Computed properties of CsLiZnTe2 (I-4m2)

CsLiZnTe2 was derived from KLiZnTe2 (I-4m2) by replacing K by Cs.

Structure relaxed by PBEsol in the program VASP. Also run on that structure: the hybrid HSE06 (VASP). Relaxed separately: the machine-learned potential PET-OMAD-S and r2SCAN (GPAW).

Computing times, on virtual CPUs of a shared Intel Xeon server
Method | k-points | One run
PBEsol (VASP) | 6×6×6 | not given
r2SCAN (GPAW) | 6×6×6 | 5.9 min on 4 CPUs
DD-RSH-CAM (VASP) | 3×3×3 | not given
HSE06 (VASP) | 4×4×4 | not given
PET-OMAD-S | n/a | under 1 s on 1 CPU
One run is the wall time to compute the 5-atom cell from scratch, at fixed geometry with those k-points, plus any analysis of its bands, orbitals and charges, which differs between methods. One run of DD-RSH-CAM (VASP) leaves out the run for its permittivity. Semilocal runs correct the energies, forces and stresses of HSE06 (VASP) for a coarse k-mesh, and a single run's time leaves them out.

Spin-orbit coupling is left out of the properties listed below, though the crystal holds Te. The HSE06 k-mesh is coarse, which can put its gap about 0.05 eV off.

data_CsLiZnTe2
_symmetry_space_group_name_H-M 'I-4m2'
_symmetry_Int_Tables_number 119
_cell_length_a 4.429
_cell_length_b 4.429
_cell_length_c 15.386
_cell_angle_alpha 90
_cell_angle_beta 90
_cell_angle_gamma 90
loop_
_atom_site_label
_atom_site_fract_x
_atom_site_fract_y
_atom_site_fract_z
Li1 0 0.5 0.25
Cs1 0 0 0
Zn1 0.5 0 0.25
Te1 0 0 0.3522

Li has 4 Te at 2.72 Å; Zn has 4 Te at 2.72 Å.

Property | PBEsol | HSE06 | PET-OMAD-S | r2SCAN
Band gap (eV) | 1.55 | 2.53 | n/a | 2.02
Formation energy (eV/atom) | −0.870 | n/a | −0.875 | −1.049
Volume per atom (Å³) | 30.18 | n/a | 29.96 | 31.60
Mean static permittivity | 11.0 | n/a | n/a | n/a
Bulk modulus (GPa) | 23 | n/a | 21 | 22
Harmonic-mean electron mass (m_e) | 0.176 | 0.206 | n/a | 0.217
Harmonic-mean hole mass (m_e) | 0.41 | 0.47 | n/a | 0.51
Mean electronic permittivity | 6.33 | n/a | n/a | n/a
Shear modulus (GPa) | 15 | n/a | 14 | 15

In PBEsol the gap is direct; the valence edge is mainly Te p; the conduction edge is mainly Zn s and Te s.

At 0 K, PBEsol finds no imaginary vibration at the zone centre.